Relaxed structures: Cd3Ga2SnO8

In Cd3Ga2SnO8, a fraction x of the Ga atoms was replaced by In. Every composition used one cell of 14 atoms with 2 of these sites, and the atoms and the lattice relaxed.

Cd3In2SnO8 (Cm), relaxed in LDA (VASP):
{"group": "Cm", "cell": {"a": 18.205, "b": 3.416, "c": 6.273, "beta": 96.5}, "sites": [["Cd", "2a", 0.1573, 0, 0.384], ["Cd", "2a", 0.1726, 0.5, 0.8827], ["Cd", "2a", 0.484, 0, 0.489], ["In", "2a", 0.321, 0, 0.1081], ["In", "2a", 0.3266, 0.5, 0.6108], ["O", "2a", 0.0392, 0, 0.321], ["O", "2a", 0.0551, 0.5, 0.9029], ["O", "2a", 0.2053, 0, 0.0887], ["O", "2a", 0.208, 0.5, 0.5608], ["O", "2a", 0.3107, 0.5, 0.9274], ["O", "2a", 0.3428, 0, 0.4376], ["O", "2a", 0.4362, 0, 0.0969], ["O", "2a", 0.4447, 0.5, 0.6908], ["Sn", "2a", 0.4964, 0.5, 0.9994]]}
